Monoclinic Y3Ru2Ge4 from first principles

The starting structure is a calculated one from the Alexandria database (agm003337542).

Method
Our DFT code relaxed the cell in r2SCAN, with our DFT code's soft PAW datasets, plane waves to 500 eV, Gaussian smearing of 0.1 eV. That geometry also served for the hybrid HSE06 (our DFT code). A copy was also relaxed with PBEsol (our DFT code) and the machine-learned potential PET-MAD-S 1.6.

Computing times, on virtual CPUs of a shared AMD EPYC server
Method | k-points | One run
r2SCAN (our DFT code) | 9×9×5 | 2.5 min on 1 CPU
r2SCAN (VASP) | 9×9×5 | not given
PBEsol (our DFT code) | 9×9×5 | 79 s on 1 CPU
r2SCAN (our DFT code, second run) | 9×9×5 | 1.7 min on 1 CPU
HSE06 (our DFT code) | 9×9×5 | 86 s on 12 CPUs
PET-MAD-S 1.6 | n/a | under 1 s on 1 CPU
One run is the wall time to compute the 9-atom cell from scratch, at fixed geometry with those k-points, plus any analysis of its bands, orbitals and charges, which differs between methods.

HSE06 tends to make a metal's bands too wide and its moments too large, so a GGA is often nearer to measurement. The density of states is a broadened average over interpolated bands, and can be 20% or more from the value at the Fermi level itself.

Structure
data_Y3Ru2Ge4
_symmetry_space_group_name_H-M 'C2/m'
_symmetry_Int_Tables_number 12
_cell_length_a 10.727
_cell_length_b 4.315
_cell_length_c 8.145
_cell_angle_alpha 90
_cell_angle_beta 109.34
_cell_angle_gamma 90
loop_
_atom_site_label
_atom_site_fract_x
_atom_site_fract_y
_atom_site_fract_z
Ge1 0.0961 0 0.4043
Ge2 0.7138 0 0.079
Y1 0 0 0
Y2 0.3782 0 0.3033
Ru1 0.3178 0 0.6398

Properties
Property | r2SCAN | HSE06 | PBEsol | PET-MAD-S 1.6
Formation energy (eV/atom) | −0.836 | n/a | −0.808 | −0.837
Volume per atom (Å³) | 19.76 | n/a | 19.24 | 19.80
Bulk modulus (GPa) | n/a | n/a | 112 | 96
Density of states at E_F (states/eV per atom) | 0.45 | 0.38 | 0.48 | n/a
Shear modulus (GPa) | n/a | n/a | 58 | 47
Debye temperature from elasticity (K) | n/a | n/a | 349 | 317
Highest phonon at Γ (cm⁻¹) | n/a | n/a | 291 | 274

It has no band gap in r2SCAN, and the states at the Fermi level are mainly Ru d and Y d. It has none in HSE06 either.

Stability
At 0 K, PBEsol finds no imaginary vibration at the zone centre.